Computed properties of MgCd2HgSeTe3 (P1)

This crystal was modelled from MgCd3SeTe3 (Cm; itself made from CdTe by substitution) by replacing 33.3% of the Cd by Hg in an ordered pattern.

How was it computed?
VASP relaxed the cell in r2SCAN, with PBE PAW potentials (Mg, Se, Cd, Te, Hg), a 450 eV cutoff, Gaussian smearing of 0.02 eV. That geometry also served for the hybrid HSE06 (VASP).

Computing times, on virtual CPUs of a shared Intel Xeon server
Method | k-points | One run
r2SCAN (VASP) | 4×4×4 | not given
r2SCAN (GPAW) | 4×4×4 | 38 min on 8 CPUs
HSE06 (VASP) | 2×2×2 | not given
One run is the wall time to compute the 16-atom cell from scratch, at fixed geometry with those k-points, plus any analysis of its bands, orbitals and charges, which differs between methods.

Spin-orbit coupling is left out of the properties listed below, though the crystal holds Hg and Te.

Where are the atoms?
The crystal is triclinic (P1). Its primitive cell in fractional coordinates:
a, b, c = 8.723, 8.723, 9.082 Å; α, β, γ = 75°, 104.97°, 62.74°
Mg 0.334 0.6659 0.163
Mg 0.8369 0.1606 0.6651
Se 0.0222 0.3535 0.166
Se 0.5213 0.8566 0.6674
Hg 0.8359 0.1721 0.1692
Hg 0.4198 0.0851 0.8313
Cd 0.3395 0.6792 0.6686
Cd 0.4046 0.081 0.3393
Cd 0.9031 0.5818 0.8383
Cd 0.925 0.5757 0.326
Te 0.5974 0.2713 0.336
Te 0.1002 0.768 0.8354
Te 0.5227 0.8496 0.1677
Te 0.0167 0.3532 0.6634
Te 0.1116 0.7703 0.3337
Te 0.609 0.2761 0.8296

What does the calculation predict?
Method | Band gap (eV) | Formation energy (eV/atom) | Volume per atom (Å³) | Harmonic-mean electron mass (m_e)
r2SCAN | 0.82 | −0.617 | 33.32 | 0.089
HSE06 | 1.22 | n/a | n/a | n/a

In r2SCAN the gap is direct in this ordered cell; the valence edge is mainly Te p; the conduction edge is mainly Cd s, Hg s and Te s. PBEsol in the program VASP disagrees on the band gap, giving 0.37 eV.

What is known of its stability?
At 0 K, the machine-learned potential PET-MAD-S 1.6+D3(BJ) finds no imaginary vibration in a supercell of 64 atoms.